Orthorhombic FeVO4 from first principles

The starting structure is that of MnO2 (P4_2/mnm), with Mn replaced by equal parts of Fe and V in one ordered arrangement.

How was it computed?
The geometry is from PBE (Quantum ESPRESSO, 50 Ry cutoff) under symmetry constraints. Values from the machine-learned potential CHGNet 0.3.0 follow a separate relaxation.

Computing times, on virtual CPUs of a shared server
Method | k-points | One run
PBE (Quantum ESPRESSO) | 8×8×8 | 5 min on 16 CPUs
LAK (VASP) | 8×8×8 | not given
CHGNet 0.3.0 | n/a | under 1 s on 1 CPU
One run is the wall time to compute the 12-atom cell from scratch, at fixed geometry with those k-points, plus any analysis of its bands, orbitals and charges, which differs between methods.

A machine-learned potential finds that this structure, once disturbed, distorts and gains at least 32 meV per atom. PBE often misses the gap of magnetic compounds like this one. The density of states is a broadened average over interpolated bands, and can be 20% or more from the value at the Fermi level itself. Bulk FeVO4 was computed with one antiparallel order, which can lower its symmetry. At its relaxed geometry under PBE, the parallel order ends about 15 meV per magnetic atom higher, and no other order was tried.

Where are the atoms?
The crystal is orthorhombic (Immm). Its primitive cell in extended XYZ format, in Å:
12
Lattice="-3.2042 3.1403 -2.8305 -3.2042 -3.1403 2.8305 3.2042 3.1403 2.8305" pbc="T T T"
O 0 1.917 2.83
O -1.942 3.14 -1.415
O -3.204 1.223 0
O -1.262 0 1.415
O 0 1.917 0
O -1.941 3.14 1.415
O 0 4.363 0
O -1.263 0 4.246
V 0 0 5.661
V 0 0 2.831
Fe -3.204 0 1.415
Fe 0 3.14 1.415

What is known of its stability?
At 0 K, CHGNet 0.3.0 finds it unstable, with imaginary vibration at the zone centre (down to 293i cm⁻¹).

What does the calculation predict?
Property | Method and value
Formation energy (eV/atom) | PBE gives −1.797
Spin moment per atom (μB) | PBE gives 0.01
Volume per atom (Å³) | PBE gives 9.49, CHGNet 0.3.0 gives 10.37
Density of states within 0.4 eV of E_F (states/eV per atom) | PBE gives 0.71

It has no band gap in PBE, and the states at the Fermi level are mainly Fe d and V d.

What has been measured?
A sample of this composition has been made, with a cell that fits Cmcm (quoted by Errandonea and Garg, 2018).